Relaxed structures: HfTaC2

Films of HfTaC2 with (11-20) faces were cut to different thicknesses. Each has the bulk's composition, and bare surfaces. Indices refer to the conventional cell of the ordered crystal (R-3m). On the cubic axes of the simpler crystal in which Hf and Ta aren't told apart, (11-20) is of the type {110}. The in-plane lattice was held at the bulk's, and all atoms relaxed.

The (11-20) surface of HfTaC2 (R-3m), 4.8 Å film, relaxed in PBE:
12
Lattice="5.5928 0.001 0 -1.8513 5.2554 0 0 0 16.2177" pbc="T T F"
C 1.052 1.285 6.504
C 2.69 3.971 6.504
Hf -0.926 2.628 6.583
Ta 2.796 0 6.694
Hf 0 0 8.109
C 3.717 1.344 8.109
Ta 1.871 2.628 8.109
C 0.024 3.913 8.109
Ta 2.796 0 9.523
Hf -0.926 2.628 9.635
C 1.052 1.285 9.714
C 2.69 3.971 9.714

The (11-20) surface of HfTaC2 (R-3m), 6.4 Å film, relaxed in PBE:
16
Lattice="5.5928 0.001 0 -1.8513 5.2554 0 0 0 17.8265" pbc="T T F"
C 1.044 1.28 6.535
C 2.697 3.976 6.535
Hf -0.926 2.628 6.574
Ta 2.796 0 6.767
Ta 1.871 2.628 7.936
Hf 0 0 8.054
C 3.704 1.32 8.058
C 0.037 3.937 8.058
C 0.963 1.309 9.768
Hf -0.926 2.628 9.773
C 2.779 3.947 9.768
Ta 2.796 0 9.891
Ta 1.871 2.628 11.059
Hf 0 0 11.252
C 3.623 1.348 11.292
C 0.118 3.908 11.292

The (11-20) surface of HfTaC2 (R-3m), 8.0 Å film, relaxed in PBE:
20
Lattice="5.5928 0.001 0 -1.8513 5.2554 0 0 0 19.4353" pbc="T T F"
C 1.053 1.285 6.531
C 2.689 3.971 6.531
Hf -0.926 2.628 6.588
Ta 2.796 0 6.739
Ta 1.871 2.628 8.031
Hf 0 0 8.073
C 3.706 1.32 8.07
C 0.036 3.936 8.07
Ta 2.796 0 9.718
C 0.982 1.327 9.718
Hf -0.926 2.628 9.718
C 2.759 3.929 9.718
Hf 0 0 11.362
C 3.706 1.32 11.366
Ta 1.871 2.628 11.404
C 0.036 3.936 11.366
Ta 2.796 0 12.697
Hf -0.926 2.628 12.848
C 1.053 1.285 12.904
C 2.689 3.971 12.904

The (11-20) surface of HfTaC2 (R-3m), 9.7 Å film, relaxed in PBE:
24
Lattice="5.5928 0.001 0 -1.8513 5.2554 0 0 0 21.0442" pbc="T T F"
C 1.052 1.283 6.535
C 2.689 3.974 6.535
Hf -0.926 2.628 6.558
Ta 2.796 0 6.731
Ta 1.871 2.628 8.013
Hf 0 0 8.075
C 3.704 1.318 8.068
C 0.037 3.938 8.068
C 0.984 1.329 9.72
Hf -0.926 2.628 9.72
C 2.758 3.928 9.72
Ta 2.796 0 9.782
Hf 0 0 11.324
C 3.684 1.3 11.324
Ta 1.871 2.628 11.262
C 0.058 3.957 11.324
Ta 2.796 0 13.031
C 0.963 1.311 12.976
Hf -0.926 2.628 12.969
C 2.778 3.946 12.976
Ta 1.871 2.628 14.314
Hf 0 0 14.486
C 3.615 1.346 14.509
C 0.126 3.91 14.509
